Relaxed structures: In3Al2As5

One point defect at a time was put into In3Al2As5: As vacancy (site 1 of 5); Al interstitial. The perfect cell has 30 atoms. Its lattice was held, and the atoms relaxed.

A neutral As vacancy (site 1 of 5) in In3Al2As5 (Cm), 30-atom cell, spin-polarized, relaxed in PBE (VASP):
29
Lattice="7.0222 -6.3625 0.0021 7.0222 6.3625 0.0021 -5.1043 0 9.0495" pbc="T T T"
As 6.962 -2.277 0.04
As 6.962 2.277 0.04
In 9.593 -2.16 0.533
In 9.593 2.16 0.533
In 2.064 0 0.609
As 10.394 0 1.904
As 3.278 -2.078 1.97
As 3.278 2.078 1.97
Al 5.782 -2.098 2.219
Al 5.782 2.098 2.219
Al -1.232 0 2.501
As 6.511 0 3.44
As 6.515 -4.199 3.476
As 6.515 4.199 3.476
Al 8.989 0 3.993
Al 1.939 -2.136 4.058
Al 1.939 2.136 4.058
As 2.493 -4.273 5.288
As 2.411 0 5.307
As 2.493 4.273 5.288
In 5.129 -4.275 5.811
In 5.056 0 5.754
In 5.129 4.275 5.811
As 5.755 -2.091 7.229
As 5.755 2.091 7.229
As -1.433 0 7.374
In 1.357 -4.666 7.732
In 1.22 0 7.73
In 1.357 4.666 7.732

A neutral Al interstitial in In3Al2As5 (Cm), 30-atom cell, relaxed in PBE (VASP):
31
Lattice="7.0222 -6.3625 0.0021 7.0222 6.3625 0.0021 -5.1043 0 9.0495" pbc="T T T"
As 6.967 2.121 0.125
As 6.989 -2.148 0.152
As -0.033 0.027 0.15
In 9.598 -2.118 0.607
In 2.576 -0.003 0.605
In 9.652 2.121 0.623
As 3.345 -2.115 2.007
As 10.367 -0.006 2.009
As 3.299 2.121 2.027
Al 5.808 -2.138 2.31
Al -1.214 0.018 2.307
Al 5.751 2.121 2.328
As 6.492 0 3.425
As 6.492 4.241 3.425
As 6.49 -4.242 3.497
Al 1.889 -2.201 4
Al 8.911 0.08 4.003
Al 1.889 2.121 4.063
As 2.466 -4.242 5.271
As 2.407 -0.074 5.26
As 2.407 4.316 5.26
In 5.114 -0.08 5.702
In 5.114 4.322 5.702
In 5.082 -4.242 5.76
Al 3.111 2.121 6.757
As 5.678 2.121 7.198
As 5.633 -2.14 7.259
As -1.389 0.019 7.257
In 1.32 -4.242 7.68
In 1.193 -0.09 7.725
In 1.193 4.331 7.725
